Relaxed structures: CrB

In CrB at 10 GPa, every Cr atom was replaced by V, Fe or Mo. Each began in the structure of CrB, and the atoms and the lattice relaxed at 10 GPa within its symmetry.

CrB (I41/amd), at 10 GPa, relaxed in PBEsol (VASP):
{"group": "I4_1/amd", "origin": 2, "cell": {"a": 2.864, "c": 15.394}, "sites": [["B", "8e", 0, 0.25, 0.0329], ["Cr", "8e", 0, 0.25, 0.1772]]}

VB (I41/amd), at 10 GPa, relaxed in PBEsol (VASP):
{"group": "I4_1/amd", "origin": 2, "cell": {"a": 2.945, "c": 15.828}, "sites": [["B", "8e", 0, 0.25, 0.2186], ["V", "8e", 0, 0.25, 0.0745]]}

FeB (I41/amd), at 10 GPa, spin-polarized, relaxed in PBEsol (VASP):
{"group": "I4_1/amd", "origin": 2, "cell": {"a": 2.868, "c": 14.705}, "sites": [["B", "8e", 0, 0.25, 0.0358], ["Fe", "8e", 0, 0.25, 0.1791]]}

MoB (I41/amd), at 10 GPa, relaxed in PBEsol (VASP):
{"group": "I4_1/amd", "origin": 2, "cell": {"a": 3.075, "c": 16.731}, "sites": [["B", "8e", 0, 0.25, 0.2194], ["Mo", "8e", 0, 0.25, 0.0722]]}
